Crystal record: Na4Ag2Co3O6 (C2/c)

The starting structure is that of Na2MnO2 (C2/c), with Mn replaced by Co, and the Na on one of its sites replaced by Ag.

Method
VASP relaxed the atoms and the lattice in PBE+U, with PBE PAW potentials (O, Na_pv, Co, Ag), a 520 eV cutoff, Gaussian smearing of 0.05 eV, U = 3.32 eV on Co d and 3×3×4 k-points along the computed cell's own vectors. r2SCAN was run once at that geometry, with no U, from the same starting spins. The spins are collinear and spin–orbit coupling is left out, so no moment has an orbital part. An atom's moment is the part within a sphere round it, so the atoms' moments needn't add up to the cell's. In a test, such moments on V to Ni lay typically 0.2 to 0.4 μB from measured ordered moments. In a test, a search of spin orders like the one below ended with antiparallel spins for three in four known antiferromagnets, and with parallel ones for seven in eight ferromagnets.

Computing times, on virtual CPUs of a shared server
Method | k-points | Work | Runs | Total CPU time
PBE+U (VASP) | 3×3×4 | 1 cell of 30 atoms, relaxed | 6 | 11 h
r2SCAN (VASP) | 3×3×4 | 1 cell of 30 atoms, fixed geometry | 1 | 2.5 h
A total includes any relaxation, mostly from another method's geometry, and further runs for band edges, spin states, other properties or references, whose cells and meshes can differ.

The PBE+U formation energy is against the pure elements, each relaxed by the same method but with no U on Co. It includes the fitted corrections of Wang et al. (2021) that the Materials Project uses: −0.687 eV for each O and −1.638 eV for each Co. In a test on known compounds, such values lay typically 0.05 eV per atom from measured enthalpies, and over 0.18 in one case of ten. It doesn't show whether the crystal is stable against other compounds.

Structure
The crystal is monoclinic, C2/c (No. 15), with a = 12.160 Å, b = 12.573 Å, c = 5.870 Å, β = 116.5°. These and the sites are of the conventional cell, and the computed one has 30 atoms.

Element | Site | Position | Spin moment in PBE+U (μB) | Spin moment in r2SCAN (μB)
O | 8f | 0.1126, 0.2001, 0.0237 | 0.01 | 0.01
O | 8f | 0.1672, 0.0515, 0.5116 | 0.10 | 0.13
O | 8f | 0.0963, 0.6115, 0.1118 | 0.00 | 0.00
Na | 4e | 0, 0.0611, 3/4 | 0.00 | 0.00
Na | 4e | 0, 0.1906, 1/4 | 0.00 | 0.00
Na | 8f | 0.0982, 0.4367, 0.2274 | 0.00 | 0.00
Co | 4e | 0, 0.6984, 1/4 | −2.61 | −2.52
Co | 8f | 0.2208, 0.0807, 0.2354 | 2.63 | 2.56
Ag | 8f | 0.2757, 0.3000, 0.2664 | 0.01 | 0.01

Results
Net spin moment of the 30-atom cell: PBE+U gives 6.00 μB, r2SCAN gives 6.00 μB
Formation energy: PBE+U gives −1.157 eV/atom
Volume: PBE+U gives 13.38 Å³ per atom

In PBE+U the state given has antiparallel spins that don't cancel, and a gap at the computed k-points. Its spins started with sizes of 4 μB on Co. The crystal was first relaxed from a start with parallel spins, and two other patterns of signs were then tried at that geometry. The lower lay 34 meV per atom of Co below the first state, so it was relaxed in its turn and is the one given. The first had parallel spins, with a net moment of 18.00 μB for this cell. An order that wasn't tried may lie lower. The relaxation kept the symmetry of the atoms and their starting spins. Any distortions of under 0.02 Å were then averaged out.